Relaxed structures: YNi2

In YNi2, every Y atom was replaced by Ca, La or Lu. Each began in the structure of YNi2, and the atoms and the lattice relaxed within its symmetry.

YNi2 (Fd-3m), relaxed in revPBE (SIESTA):
{"group": "Fd-3m", "origin": 2, "cell": {"a": 7.191}, "sites": [["Ni", "16c", 0, 0, 0], ["Y", "8b", 0.125, 0.125, 0.625]]}

LuNi2 (Fd-3m), relaxed in revPBE (SIESTA):
{"group": "Fd-3m", "origin": 2, "cell": {"a": 7.103}, "sites": [["Lu", "8b", 0.125, 0.125, 0.625], ["Ni", "16c", 0, 0, 0]]}

CaNi2 (Fd-3m), held on the lattice of YNi2, spin-polarized, relaxed in PBEsol (our DFT code):
{"group": "Fd-3m", "origin": 2, "cell": {"a": 7.068}, "sites": [["Ca", "8b", 0.125, 0.125, 0.625], ["Ni", "16c", 0, 0, 0]]}

CaNi2 (Fd-3m), held on the lattice of YNi2, spin-polarized, relaxed in PBE (VASP):
{"group": "Fd-3m", "origin": 2, "cell": {"a": 7.186}, "sites": [["Ca", "8b", 0.125, 0.125, 0.625], ["Ni", "16c", 0, 0, 0]]}

CaNi2 (Fd-3m), held on the lattice of YNi2, spin-polarized, relaxed in r2SCAN (our DFT code) (doubtful):
{"group": "Fd-3m", "origin": 2, "cell": {"a": 7.122}, "sites": [["Ca", "8b", 0.125, 0.125, 0.625], ["Ni", "16c", 0, 0, 0]]}
